Relaxed structures: Ba3ScTi2O9

In Ba3ScTi2O9, a fraction x of the Ba atoms was replaced by Ca. Every composition used one cell of 15 atoms with 3 of these sites, and the atoms and the lattice relaxed.

Ba3ScTi2O9 (P-3m1), spin-polarized, relaxed in r2SCAN (our DFT code):
{"group": "P-3m1", "cell": {"a": 5.737, "c": 7.039}, "sites": [["Ba", "1a", 0, 0, 0], ["Ba", "2d", "1/3", "2/3", 0.3292], ["O", "3e", 0, 0.5, 0], ["O", "6i", 0.1726, 0.3453, 0.6751], ["Sc", "1b", 0, 0, 0.5], ["Ti", "2d", "1/3", "2/3", 0.8262]]}

Ba3ScTi2O9 (P-3m1), spin-polarized, relaxed in LDA (VASP) (doubtful):
{"group": "P-3m1", "cell": {"a": 5.654, "c": 6.929}, "sites": [["Ba", "1a", 0, 0, 0], ["Ba", "2d", "1/3", "2/3", 0.3314], ["O", "3e", 0, 0.5, 0], ["O", "6i", 0.1722, 0.3443, 0.6749], ["Sc", "1b", 0, 0, 0.5], ["Ti", "2d", "1/3", "2/3", 0.8322]]}

Ba3ScTi2O9 (P-3m1), spin-polarized, relaxed in rMS-RPBEl (VASP) (doubtful):
{"group": "P-3m1", "cell": {"a": 5.792, "c": 7.095}, "sites": [["Ba", "1a", 0, 0, 0], ["Ba", "2d", "1/3", "2/3", 0.3293], ["O", "3e", 0, 0.5, 0], ["O", "6i", 0.1728, 0.3456, 0.6756], ["Sc", "1b", 0, 0, 0.5], ["Ti", "2d", "1/3", "2/3", 0.8305]]}

Ba2CaScTi2O9 (P-3m1), relaxed in PBEsol (our DFT code):
{"group": "P-3m1", "cell": {"a": 5.635, "c": 6.925}, "sites": [["Ba", "2d", "1/3", "2/3", 0.3291], ["Ca", "1a", 0, 0, 0], ["O", "3e", 0, 0.5, 0], ["O", "6i", 0.1695, 0.3389, 0.6813], ["Sc", "1b", 0, 0, 0.5], ["Ti", "2d", "1/3", "2/3", 0.835]]}

Ba2CaScTi2O9 (P-3m1), relaxed in LDA (VASP):
{"group": "P-3m1", "cell": {"a": 5.591, "c": 6.871}, "sites": [["Ba", "2d", "1/3", "2/3", 0.33], ["Ca", "1a", 0, 0, 0], ["O", "3e", 0, 0.5, 0], ["O", "6i", 0.1691, 0.3382, 0.6816], ["Sc", "1b", 0, 0, 0.5], ["Ti", "2d", "1/3", "2/3", 0.8362]]}

Ba2CaScTi2O9 (P-3m1), relaxed in rMS-RPBEl (VASP):
{"group": "P-3m1", "cell": {"a": 5.724, "c": 7.039}, "sites": [["Ba", "2d", "1/3", "2/3", 0.3279], ["Ca", "1a", 0, 0, 0], ["O", "3e", 0, 0.5, 0], ["O", "6i", 0.17, 0.34, 0.6817], ["Sc", "1b", 0, 0, 0.5], ["Ti", "2d", "1/3", "2/3", 0.8345]]}

Ba2CaScTi2O9 (P-3m1), relaxed in HSE06 (our DFT code):
{"group": "P-3m1", "cell": {"a": 5.652, "c": 6.944}, "sites": [["Ba", "2d", "1/3", "2/3", 0.3278], ["Ca", "1a", 0, 0, 0], ["O", "3e", 0, 0.5, 0], ["O", "6i", 0.17, 0.34, 0.682], ["Sc", "1b", 0, 0, 0.5], ["Ti", "2d", "1/3", "2/3", 0.8332]]}

BaCa2ScTi2O9 (P-3m1), unstable to distortion according to a learned potential, relaxed in PBEsol (our DFT code):
{"group": "P-3m1", "cell": {"a": 5.607, "c": 6.793}, "sites": [["Ba", "1a", 0, 0, 0], ["Ca", "2d", "1/3", "2/3", 0.3656], ["O", "3e", 0, 0.5, 0], ["O", "6i", 0.1756, 0.3512, 0.6655], ["Sc", "1b", 0, 0, 0.5], ["Ti", "2d", "1/3", "2/3", 0.8365]]}

BaCa2ScTi2O9 (P-3m1), unstable to distortion according to a learned potential, relaxed in rMS-RPBEl (VASP):
{"group": "P-3m1", "cell": {"a": 5.695, "c": 6.902}, "sites": [["Ba", "1a", 0, 0, 0], ["Ca", "2d", "1/3", "2/3", 0.3583], ["O", "3e", 0, 0.5, 0], ["O", "6i", 0.1755, 0.351, 0.6671], ["Sc", "1b", 0, 0, 0.5], ["Ti", "2d", "1/3", "2/3", 0.8352]]}

BaCa2ScTi2O9 (P-3m1), unstable to distortion according to a learned potential, relaxed in HSE06 (our DFT code):
{"group": "P-3m1", "cell": {"a": 5.619, "c": 6.803}, "sites": [["Ba", "1a", 0, 0, 0], ["Ca", "2d", "1/3", "2/3", 0.3598], ["O", "3e", 0, 0.5, 0], ["O", "6i", 0.1758, 0.3516, 0.6662], ["Sc", "1b", 0, 0, 0.5], ["Ti", "2d", "1/3", "2/3", 0.8348]]}

Ca3ScTi2O9 (P-3m1), unstable to distortion according to a learned potential, relaxed in PBEsol (our DFT code):
{"group": "P-3m1", "cell": {"a": 5.501, "c": 6.881}, "sites": [["Ca", "1a", 0, 0, 0], ["Ca", "2d", "1/3", "2/3", 0.2869], ["O", "3e", 0, 0.5, 0], ["O", "6i", 0.1676, 0.3352, 0.6816], ["Sc", "1b", 0, 0, 0.5], ["Ti", "2d", "1/3", "2/3", 0.8253]]}

Ca3ScTi2O9 (P-3m1), unstable to distortion according to a learned potential, relaxed in rMS-RPBEl (VASP):
{"group": "P-3m1", "cell": {"a": 5.593, "c": 6.96}, "sites": [["Ca", "1a", 0, 0, 0], ["Ca", "2d", "1/3", "2/3", 0.2976], ["O", "3e", 0, 0.5, 0], ["O", "6i", 0.1692, 0.3384, 0.68], ["Sc", "1b", 0, 0, 0.5], ["Ti", "2d", "1/3", "2/3", 0.8277]]}

Ca3ScTi2O9 (P-3m1), unstable to distortion according to a learned potential, relaxed in HSE06 (our DFT code):
{"group": "P-3m1", "cell": {"a": 5.517, "c": 6.861}, "sites": [["Ca", "1a", 0, 0, 0], ["Ca", "2d", "1/3", "2/3", 0.2949], ["O", "3e", 0, 0.5, 0], ["O", "6i", 0.1689, 0.3378, 0.6804], ["Sc", "1b", 0, 0, 0.5], ["Ti", "2d", "1/3", "2/3", 0.826]]}
